Relaxed structures: Al2ScN3

A uniaxial stress strained Al2ScN3 along [1-100]. Positive strain is tensile. The atoms and the rest of the lattice relaxed, so that the only stress is the imposed one.

Al2ScN3 (P3m1), +1.5% uniaxial strain along [1-100], relaxed in PBEsol:
{"group": "Cm", "cell": {"a": 5.688, "b": 3.224, "c": 15.328, "beta": 90.05}, "sites": [["Al", "2a", 0.0001, 0, 0.4997], ["Al", "2a", 0.3325, 0, 0.3424], ["Al", "2a", 0.3329, 0, 0.9998], ["Al", "2a", 0.3331, 0, 0.6571], ["N", "2a", 0.0008, 0, 0.3079], ["N", "2a", 0.0011, 0, 0.9656], ["N", "2a", 0.0015, 0, 0.6241], ["N", "2a", 0.3314, 0, 0.4667], ["N", "2a", 0.3318, 0, 0.1227], ["N", "2a", 0.3322, 0, 0.7802], ["Sc", "2a", 0.0011, 0, 0.168], ["Sc", "2a", 0.0015, 0, 0.8258]]}

Al2ScN3 (P3m1), +3% uniaxial strain along [1-100], relaxed in PBEsol:
{"group": "Cm", "cell": {"a": 5.772, "b": 3.216, "c": 15.22, "beta": 90.08}, "sites": [["Al", "2a", 0.0001, 0, 0.4993], ["Al", "2a", 0.3319, 0, 0.342], ["Al", "2a", 0.3326, 0, 0.9995], ["Al", "2a", 0.3328, 0, 0.6568], ["N", "2a", 0.0015, 0, 0.3082], ["N", "2a", 0.0021, 0, 0.966], ["N", "2a", 0.0028, 0, 0.6247], ["N", "2a", 0.3298, 0, 0.4671], ["N", "2a", 0.3304, 0, 0.1233], ["N", "2a", 0.3311, 0, 0.7809], ["Sc", "2a", 0.0021, 0, 0.1672], ["Sc", "2a", 0.0028, 0, 0.8251]]}

Al2ScN3 (P3m1), +4.5% uniaxial strain along [1-100], relaxed in PBEsol:
{"group": "Cm", "cell": {"a": 5.856, "b": 3.212, "c": 15.083, "beta": 90.1}, "sites": [["Al", "2a", 0.0002, 0, 0.4989], ["Al", "2a", 0.3316, 0, 0.3415], ["Al", "2a", 0.3324, 0, 0.999], ["Al", "2a", 0.3325, 0, 0.6565], ["N", "2a", 0.0023, 0, 0.3086], ["N", "2a", 0.003, 0, 0.9665], ["N", "2a", 0.0038, 0, 0.6254], ["N", "2a", 0.3285, 0, 0.4677], ["N", "2a", 0.3292, 0, 0.1239], ["N", "2a", 0.3301, 0, 0.7817], ["Sc", "2a", 0.0029, 0, 0.1661], ["Sc", "2a", 0.0037, 0, 0.8242]]}

Al2ScN3 (P3m1), +4.5% uniaxial strain along [1-100], relaxed in r2SCAN:
{"group": "Cm", "cell": {"a": 5.851, "b": 3.207, "c": 15.212, "beta": 90.1}, "sites": [["Al", "2a", 0.3318, 0, 0.3427], ["Al", "2a", 0.3327, 0, 0.9996], ["Al", "2a", 0.3328, 0, 0.6565], ["Al", "2a", 0.4999, 0.5, 0.4995], ["N", "2a", 0.0019, 0, 0.309], ["N", "2a", 0.0027, 0, 0.9663], ["N", "2a", 0.0035, 0, 0.6245], ["N", "2a", 0.3287, 0, 0.4674], ["N", "2a", 0.3292, 0, 0.1231], ["N", "2a", 0.3301, 0, 0.7802], ["Sc", "2a", 0.0029, 0, 0.1669], ["Sc", "2a", 0.0038, 0, 0.8243]]}

Al2ScN3 (P3m1), +4.5% uniaxial strain along [1-100], other dimensions held, relaxed in PBEsol:
{"group": "Cm", "cell": {"a": 5.856, "b": 3.235, "c": 15.421, "beta": 90.0}, "sites": [["Al", "2a", 0.3323, 0, 0.3422], ["Al", "2a", 0.3328, 0, 0.6574], ["Al", "2a", 0.3328, 0, 0.9999], ["Al", "2a", 0.4999, 0.5, 0.4997], ["N", "2a", 0.002, 0, 0.3077], ["N", "2a", 0.0024, 0, 0.9657], ["N", "2a", 0.0029, 0, 0.6245], ["N", "2a", 0.3294, 0, 0.4668], ["N", "2a", 0.3299, 0, 0.1232], ["N", "2a", 0.3305, 0, 0.7809], ["Sc", "2a", 0.0023, 0, 0.167], ["Sc", "2a", 0.0028, 0, 0.8251]]}
